Relaxed structures: SnBiSbS4

A second layer was laid on a sheet of SnBiSbS4, in different stackings. The atoms and the in-plane lattice relaxed, and the threefold axis kept the layers from sliding.

A sheet of SnBiSbS4, unstable to distortion according to a learned potential, relaxed in rev-vdW-DF2 (VASP):
7
Lattice="3.994 0 0 -1.997 3.4589 0 0 0 22.9221" pbc="T T F"
S 0 0 6.447
Bi 1.997 1.153 7.911
S 0 2.306 9.814
Sn 0 0 11.551
S 1.997 1.153 13.276
Sb 0 2.306 15.082
S 0 0 16.462

A sheet of SnBiSbS4, two layers, parallel, S over S, relaxed in rev-vdW-DF2 (VASP):
14
Lattice="3.991 0 0 -1.9955 3.4563 0 0 0 36.6821" pbc="T T F"
S 0 0 6.527
Bi 1.995 1.152 7.992
S 0 2.304 9.897
Sn 0 0 11.635
S 1.995 1.152 13.362
Sb 0 2.304 15.169
S 0 0 16.554
S 0 0 20.131
Bi 1.995 1.152 21.6
S 0 2.304 23.506
Sn 0 0 25.244
S 1.995 1.152 26.972
Sb 0 2.304 28.779
S 0 0 30.161

A sheet of SnBiSbS4, two layers, parallel, S over Sb, relaxed in rev-vdW-DF2 (VASP):
14
Lattice="3.997 0 0 -1.9985 3.4615 0 0 0 35.9821" pbc="T T F"
S 0 0 6.56
Bi 1.999 1.154 8.022
S 0 2.308 9.924
Sn 0 0 11.659
S 1.999 1.154 13.381
Sb 0 2.308 15.183
S 0 0 16.562
S 0 2.308 19.423
Bi 0 0 20.886
S 1.999 1.154 22.786
Sn 0 2.308 24.522
S 0 0 26.245
Sb 1.999 1.154 28.05
S 0 2.308 29.428

A sheet of SnBiSbS4, two layers, turned 180°, S over S, relaxed in rev-vdW-DF2 (VASP):
14
Lattice="3.9919 0 0 -1.996 3.4571 0 0 0 36.6821" pbc="T T F"
S 0 0 6.52
Bi 1.996 1.152 7.985
S 0 2.305 9.889
Sn 0 0 11.627
S 1.996 1.152 13.353
Sb 0 2.305 15.159
S 0 0 16.543
S 0 0 20.143
Bi 0 2.305 21.611
S 1.996 1.152 23.515
Sn 0 0 25.253
S 0 2.305 26.979
Sb 1.996 1.152 28.786
S 0 0 30.167

A sheet of SnBiSbS4, two layers, turned 180°, S over a deeper S, relaxed in rev-vdW-DF2 (VASP):
14
Lattice="3.998 0 0 -1.999 3.4624 0 0 0 35.9821" pbc="T T F"
S 0 0 6.65
Bi 1.999 1.154 8.111
S 0 2.308 10.012
Sn 0 0 11.745
S 1.999 1.154 13.466
Sb 0 2.308 15.268
S 0 0 16.647
S 1.999 1.154 19.34
Bi 0 0 20.804
S 0 2.308 22.701
Sn 1.999 1.154 24.435
S 0 0 26.155
Sb 0 2.308 27.959
S 1.999 1.154 29.336
